Relaxed structures: Ba2LaRuO6

In Ba2LaRuO6, every Ba atom was replaced by Ca or Sr. Each began in the structure of Ba2LaRuO6, and the atoms and the lattice relaxed within its symmetry.

Ca2LaRuO6 (R-3), held on the lattice of Ba2LaRuO6, spin-polarized, relaxed in PBEsol:
{"group": "R-3", "cell": {"a": 6.049, "c": 14.503}, "sites": [["Ca", "6c", 0, 0, 0.2879], ["La", "3a", 0, 0, 0], ["O", "18f", 0.0333, 0.7556, 0.5841], ["Ru", "3b", 0, 0, 0.5]]}
